Relaxed structures: HgZnSeTe

Films of HgZnSeTe were cut with (010), (100) or (110) faces. Each has the bulk's composition, and bare surfaces. Indices refer to the conventional cell of the ordered crystal (Pmn21). The in-plane lattice was held at the bulk's, and all atoms relaxed.

HgZnSeTe (Pmn21), relaxed in r2SCAN+SOC (our DFT code):
{"group": "Pmn2_1", "cell": {"a": 4.291, "b": 8.725, "c": 6.068}, "sites": [["Hg", "2a", 0, 0.1446, 0.9775], ["Se", "2a", 0, 0.3995, 0.7327], ["Te", "2a", 0, 0.8567, 0.7742], ["Zn", "2a", 0, 0.6037, 0.0155]]}

HgZnSeTe (Pmn21), relaxed in LDA (CP2K):
{"group": "Pmn2_1", "cell": {"a": 4.234, "b": 8.609, "c": 5.991}, "sites": [["Hg", "2a", 0, 0.1478, 0.977], ["Se", "2a", 0, 0.4011, 0.7311], ["Te", "2a", 0, 0.8571, 0.7762], ["Zn", "2a", 0, 0.6041, 0.0157]]}

The (010) surface of HgZnSeTe (Pmn21), 8.7 Å film, relaxed in r2SCAN (our DFT code):
8
Lattice="6.0751 0 0 0 4.2956 0 0 0 19.1796" pbc="T T F"
Te 1.687 2.148 6.189
Hg 0.206 0 7.086
Zn 2.925 2.148 8.496
Se 4.294 0 8.781
Se 1.257 2.148 10.398
Zn 5.963 0 10.684
Hg 3.244 2.148 12.093
Te 4.724 0 12.99

The (010) surface of HgZnSeTe (Pmn21), 8.7 Å film, relaxed in PBEsol (our DFT code):
8
Lattice="6.0392 0 0 0 4.2656 0 0 0 19.1796" pbc="T T F"
Te 1.673 2.133 6.217
Hg 0.208 0 7.117
Zn 2.91 2.133 8.508
Se 4.267 0 8.785
Se 1.248 2.133 10.394
Zn 5.929 0 10.671
Hg 3.228 2.133 12.062
Te 4.693 0 12.963

The (010) surface of HgZnSeTe (Pmn21), 8.7 Å film, relaxed in r2SCAN+SOC (our DFT code):
8
Lattice="6.0683 0 0 0 4.2908 0 0 0 19.1796" pbc="T T F"
Te 1.674 2.145 6.195
Hg 0.207 0 7.089
Zn 2.925 2.145 8.498
Se 4.296 0 8.775
Se 1.262 2.145 10.404
Zn 5.96 0 10.682
Hg 3.241 2.145 12.09
Te 4.708 0 12.985

The (010) surface of HgZnSeTe (Pmn21), 8.7 Å film, relaxed in LDA (CP2K):
8
Lattice="5.9905 0 0 0 4.234 0 0 0 19.1796" pbc="T T F"
Te 1.674 2.117 6.234
Hg 0.198 0 7.137
Zn 2.89 2.117 8.52
Se 4.224 0 8.802
Se 1.229 2.117 10.378
Zn 5.885 0 10.659
Hg 3.194 2.117 12.042
Te 4.669 0 12.945

The (100) surface of HgZnSeTe (Pmn21), 8.5 Å film, relaxed in r2SCAN (our DFT code):
16
Lattice="8.7481 0 0 0 6.0751 0 0 0 19.3985" pbc="T T F"
Te 1.311 1.674 6.045
Se 5.238 1.464 6.496
Hg 7.586 2.573 6.892
Zn 3.379 2.825 7.157
Hg 1.183 0.128 8.379
Zn 5.301 0.177 8.551
Te 7.507 4.771 8.636
Se 3.411 4.613 8.748
Se 5.337 1.575 10.65
Te 1.241 1.734 10.762
Zn 3.447 3.215 10.847
Hg 7.565 3.165 11.02
Zn 5.369 5.862 12.241
Hg 1.162 5.611 12.506
Se 3.51 4.502 12.902
Te 7.437 4.712 13.353

The (100) surface of HgZnSeTe (Pmn21), 8.5 Å film, relaxed in PBEsol (our DFT code):
16
Lattice="8.6586 0 0 0 6.0392 0 0 0 19.3985" pbc="T T F"
Te 1.293 1.65 6.078
Se 5.185 1.451 6.497
Hg 7.503 2.566 6.922
Zn 3.338 2.803 7.187
Hg 1.179 0.124 8.401
Zn 5.25 0.186 8.552
Te 7.433 4.744 8.648
Se 3.374 4.594 8.763
Se 5.284 1.574 10.636
Te 1.226 1.724 10.751
Zn 3.409 3.205 10.846
Hg 7.48 3.143 10.997
Zn 5.32 5.822 12.212
Hg 1.155 5.586 12.476
Se 3.474 4.471 12.902
Te 7.366 4.67 13.321

The (100) surface of HgZnSeTe (Pmn21), 8.5 Å film, relaxed in r2SCAN+SOC (our DFT code):
16
Lattice="8.7252 0 0 0 6.0683 0 0 0 19.3985" pbc="T T F"
Te 1.295 1.663 6.055
Se 5.231 1.465 6.496
Hg 7.563 2.578 6.903
Zn 3.366 2.819 7.157
Hg 1.181 0.129 8.388
Zn 5.288 0.179 8.551
Te 7.494 4.763 8.638
Se 3.398 4.609 8.747
Se 5.327 1.575 10.651
Te 1.232 1.729 10.761
Zn 3.437 3.213 10.847
Hg 7.544 3.163 11.011
Zn 5.359 5.853 12.241
Hg 1.162 5.612 12.495
Se 3.494 4.499 12.903
Te 7.43 4.698 13.343

The (100) surface of HgZnSeTe (Pmn21), 8.5 Å film, relaxed in LDA (CP2K):
16
Lattice="8.6092 0 0 0 5.9905 0 0 0 19.3985" pbc="T T F"
Te 1.287 1.628 6.094
Se 5.151 1.432 6.516
Hg 7.454 2.541 6.947
Zn 3.316 2.781 7.188
Hg 1.202 0.129 8.434
Zn 5.214 0.184 8.564
Te 7.396 4.725 8.644
Se 3.363 4.551 8.768
Se 5.246 1.556 10.63
Te 1.213 1.73 10.755
Zn 3.395 3.179 10.835
Hg 7.407 3.124 10.965
Zn 5.293 5.777 12.21
Hg 1.155 5.537 12.451
Se 3.458 4.427 12.883
Te 7.322 4.623 13.305

The (110) surface of HgZnSeTe (Pmn21), 7.7 Å film, relaxed in r2SCAN (our DFT code):
16
Lattice="6.0751 0 0 0 9.7458 0 0 0 19.8545" pbc="T T F"
Se 4.414 6.891 6.583
Te 1.27 9.277 7.155
Hg 3.144 1.378 7.457
Zn 5.817 5.794 7.967
Te 4.978 3.115 8.345
Zn 3.022 7.575 8.381
Hg 0.214 0.749 9.458
Se 1.441 5.965 9.574
Se 4.479 8.539 10.28
Hg 3.252 4.009 10.396
Te 1.94 1.643 11.51
Zn 6.06 6.929 11.474
Zn 2.779 8.71 11.888
Hg 0.106 3.381 12.398
Te 4.308 5.227 12.699
Se 1.376 7.613 13.271

The (110) surface of HgZnSeTe (Pmn21), 7.7 Å film, relaxed in PBEsol (our DFT code):
16
Lattice="6.0392 0 0 0 9.6523 0 0 0 19.8545" pbc="T T F"
Se 4.568 7.048 6.668
Te 1.179 9.113 7.166
Hg 3.074 1.318 7.459
Zn 5.756 5.623 7.979
Te 4.912 3.082 8.379
Zn 3.016 7.543 8.418
Hg 0.191 0.724 9.448
Se 1.462 5.89 9.544
Se 4.481 8.475 10.311
Hg 3.21 3.989 10.407
Zn 6.036 6.822 11.437
Te 1.892 1.631 11.476
Zn 2.737 8.742 11.875
Hg 0.054 3.394 12.396
Te 4.198 5.252 12.689
Se 1.548 7.317 13.186

The (110) surface of HgZnSeTe (Pmn21), 7.7 Å film, relaxed in r2SCAN+SOC (our DFT code):
16
Lattice="6.0683 0 0 0 9.7232 0 0 0 19.8545" pbc="T T F"
Se 4.401 6.861 6.577
Te 1.272 9.265 7.159
Hg 3.138 1.382 7.464
Zn 5.818 5.795 7.967
Te 4.963 3.107 8.353
Zn 3.026 7.56 8.38
Hg 0.209 0.755 9.452
Se 1.447 5.949 9.577
Se 4.481 8.521 10.278
Hg 3.243 3.992 10.402
Te 1.929 1.64 11.501
Zn 6.06 6.911 11.474
Zn 2.784 8.676 11.888
Hg 0.104 3.365 12.391
Te 4.306 5.205 12.695
Se 1.366 7.61 13.277

The (110) surface of HgZnSeTe (Pmn21), 7.7 Å film, relaxed in LDA (CP2K):
16
Lattice="5.9905 0 0 0 9.594 0 0 0 19.8545" pbc="T T F"
Se 4.554 7.031 6.71
Te 1.136 9.021 7.177
Hg 3.047 1.282 7.48
Zn 5.716 5.56 7.986
Te 4.886 3.063 8.388
Zn 2.988 7.507 8.442
Hg 0.18 0.715 9.457
Se 1.455 5.855 9.543
Se 4.451 8.424 10.311
Hg 3.175 3.97 10.398
Zn 5.983 6.772 11.413
Te 1.891 1.621 11.466
Zn 2.721 8.718 11.869
Hg 0.051 3.402 12.374
Te 4.131 5.257 12.677
Se 1.559 7.247 13.145
